Relaxed structures: VNiF

Films of VNiF with (11-20) faces were cut to different thicknesses. Each has the bulk's composition, and bare surfaces. Indices refer to the conventional cell of the ordered crystal (R3m). The in-plane lattice was held at the bulk's, and all atoms relaxed.

The (11-20) surface of VNiF (R3m), 3.9 Å film, relaxed in PBE (VASP):
9
Lattice="6.0356 -0.0033 0 -1.1351 4.3941 0 0 0 15.6212" pbc="T T F"
F -0.154 2.598 6.277
Ni 3.232 1.908 6.629
V 0.779 4.297 6.697
F 0.123 0.254 7.811
V 1.208 2.093 7.811
Ni 2.818 4.204 7.811
V 0.779 4.297 8.924
Ni 3.232 1.908 8.992
F -0.154 2.598 9.344

The (11-20) surface of VNiF (R3m), 5.2 Å film, relaxed in PBE (VASP):
12
Lattice="6.0356 -0.0033 0 -1.1351 4.3941 0 0 0 16.9319" pbc="T T F"
F -0.112 2.655 6.275
Ni 3.318 1.839 6.712
V 0.771 4.318 6.834
F 0.041 0.367 7.547
V 1.241 2.077 7.711
Ni 2.838 4.117 7.802
Ni 3.406 1.92 9.13
V 0.673 4.274 9.221
F -0.527 2.565 9.385
V 1.339 2.121 10.097
Ni 2.751 4.036 10.22
F 0.456 0.458 10.657

The (11-20) surface of VNiF (R3m), 6.6 Å film, relaxed in PBE (VASP):
15
Lattice="6.0356 -0.0033 0 -1.1351 4.3941 0 0 0 18.2425" pbc="T T F"
F -0.019 2.675 6.215
V 1.955 0.019 6.708
Ni 3.361 1.915 6.761
F 0.133 0.268 7.67
V 1.234 2.033 7.751
Ni 2.759 4.127 7.857
Ni 3.287 1.915 9.121
F -0.412 2.473 9.121
V 0.51 4.279 9.121
Ni 2.759 4.127 10.385
V 1.234 2.033 10.491
F 0.133 0.268 10.573
V 1.955 0.019 11.534
Ni 3.361 1.915 11.482
F -0.019 2.675 12.027
